Relaxed structures: Ba2C2Br

In Ba2C2Br, a fraction x of the Br atoms was replaced by Cl. Every composition used one cell of 10 atoms with 2 of these sites, and the atoms and the lattice relaxed.

Ba2C2Br (C2/c), relaxed in TM (VASP):
{"group": "C2/c", "cell": {"a": 15.796, "b": 4.605, "c": 7.675, "beta": 101.85}, "sites": [["Ba", "8f", 0.1419, 0.1907, 0.1423], ["Br", "4e", 0, 0.3012, 0.75], ["C", "8f", 0.2271, 0.3513, 0.5245]]}

Ba2C2Br (C2/c), relaxed in vdW-DF-cx (SIESTA):
{"group": "C2/c", "cell": {"a": 15.948, "b": 4.48, "c": 7.605, "beta": 102.57}, "sites": [["Ba", "8f", 0.1426, 0.1797, 0.6423], ["Br", "4e", 0, 0.3174, 0.25], ["C", "8f", 0.2261, 0.3577, 0.0225]]}

Ba4C4BrCl (C2), relaxed in PBEsol (VASP):
{"group": "C2", "cell": {"a": 15.455, "b": 4.537, "c": 7.6, "beta": 102.28}, "sites": [["Ba", "4c", 0.1385, 0.1909, 0.3951], ["Ba", "4c", 0.1408, 0.8073, 0.8872], ["Br", "2a", 0, 0.3012, 0], ["C", "4c", 0.2249, 0.646, 0.2761], ["C", "4c", 0.2288, 0.3512, 0.7748], ["Cl", "2b", 0, 0.708, 0.5]]}

Ba4C4BrCl (C2), relaxed in TM (VASP):
{"group": "C2", "cell": {"a": 15.521, "b": 4.583, "c": 7.642, "beta": 102.12}, "sites": [["Ba", "4c", 0.1378, 0.1908, 0.3957], ["Ba", "4c", 0.1404, 0.8081, 0.887], ["Br", "2a", 0, 0.3027, 0], ["C", "4c", 0.2242, 0.6481, 0.2748], ["C", "4c", 0.2286, 0.3499, 0.7736], ["Cl", "2b", 0, 0.7035, 0.5]]}

Ba4C4BrCl (C2), relaxed in vdW-DF-cx (SIESTA):
{"group": "C2", "cell": {"a": 15.655, "b": 4.47, "c": 7.573, "beta": 102.72}, "sites": [["Ba", "4c", 0.1386, 0.1809, 0.3959], ["Ba", "4c", 0.1412, 0.817, 0.8875], ["Br", "2a", 0, 0.3167, 0], ["C", "4c", 0.223, 0.6418, 0.2729], ["C", "4c", 0.2276, 0.3558, 0.7717], ["Cl", "2b", 0, 0.6923, 0.5]]}

Ba2C2Cl (C2/c), relaxed in TM (VASP):
{"group": "C2/c", "cell": {"a": 15.249, "b": 4.558, "c": 7.6, "beta": 102.37}, "sites": [["Ba", "8f", 0.1361, 0.1924, 0.6403], ["C", "8f", 0.2254, 0.3503, 0.0236], ["Cl", "4e", 0, 0.2984, 0.25]]}

Ba2C2Cl (C2/c), relaxed in vdW-DF-cx (SIESTA):
{"group": "C2/c", "cell": {"a": 15.363, "b": 4.457, "c": 7.537, "beta": 102.98}, "sites": [["Ba", "8f", 0.1369, 0.1846, 0.1407], ["C", "8f", 0.2243, 0.3559, 0.5217], ["Cl", "4e", 0, 0.3076, 0.75]]}
